Relaxed structures: HfTaSe4

Sheets with different numbers of (100) layers were taken from layered HfTaSe4, stacked as in the bulk. Indices refer to the conventional cell of the ordered crystal (P2/m). On the hexagonal axes of the simpler crystal in which Hf and Ta aren't told apart, (100) is of the type {0001}. Each sheet stands free in vacuum, and its atoms and in-plane lattice relaxed.

A sheet of HfTaSe4 (P2/m), 4 layers, relaxed in PBE+D3(BJ) (VASP):
24
Lattice="3.5635 0 0 0 6.2 0 0 0 34.539" pbc="T T F"
Se 1.782 1.077 6.479
Se 0 4.097 6.495
Hf 0 0 8.12
Ta 1.782 3.102 8.131
Se 0 2.099 9.749
Se 1.782 5.128 9.761
Se 1.782 1.073 12.584
Se 0 4.098 12.599
Ta 1.782 3.098 14.224
Hf 0 6.197 14.223
Se 0 2.097 15.847
Se 1.782 5.122 15.862
Se 1.782 1.063 18.677
Se 0 4.088 18.691
Ta 1.782 3.088 20.315
Hf 0 6.188 20.316
Se 0 2.087 21.94
Se 1.782 5.112 21.955
Se 1.782 1.058 24.778
Se 0 4.086 24.79
Ta 1.782 3.083 26.408
Hf 0 6.185 26.419
Se 0 2.088 28.044
Se 1.782 5.108 28.06
